Computed properties of Co3PO4F3 (R3)

This crystal was built from Sn3PO4F3 (R3) by replacing Sn by Co.

GPAW relaxed the cell in PBE, with GPAW's PBE PAW data sets, plane waves to 800 eV, Gaussian smearing of 0.1 eV. A copy was also relaxed with the machine-learned potential MACE-MPA-0.

Computing times, on virtual CPUs of a shared server
Method | k-points | One run
PBE (GPAW) | 8×8×8 | 13 min on 8 CPUs
MACE-MPA-0 | n/a | under 1 s on 1 CPU
One run is the wall time to compute the 11-atom cell from scratch, at fixed geometry with those k-points, plus any analysis of its bands, orbitals and charges, which differs between methods.

A machine-learned potential finds that this structure, once disturbed, distorts and gains at least 77 meV per atom. The formation energy's elemental references include orthorhombic P. The spins were started parallel, and another order may lie lower.

Property | PBE | MACE-MPA-0
Band gap (eV) | 0.35 | n/a
Formation energy (eV/atom) | −1.396 | n/a
Spin moment per atom (μB) | 0.82 | n/a
Volume per atom (Å³) | 14.91 | 16.36
Bulk modulus (GPa) | n/a | 23

In PBE the valence edge is mainly Co d; the conduction edge is mainly Co d. Local-orbital vdW-DF-cx in the program SIESTA disagrees on the volume per atom, giving 12.54 Å³.

At 0 K, MACE-MPA-0 finds no imaginary vibration at the zone centre.

The crystal is trigonal (R3). Its primitive cell in POSCAR format:
Co3PO4F3
1.0
-5.9591 -3.4405 1.3333
5.9591 -3.4405 1.3333
0 6.881 1.3333
O F P Co
4 3 1 3
Direct
0.4363 0.4363 0.4363
0.8789 0.8919 0.1081
0.1081 0.8789 0.8919
0.8919 0.1081 0.8789
0.4969 0.4192 0.0334
0.4192 0.0334 0.4969
0.0334 0.4969 0.4192
0.0409 0.0409 0.0409
0.4346 0.3559 0.703
0.3559 0.703 0.4346
0.703 0.4346 0.3559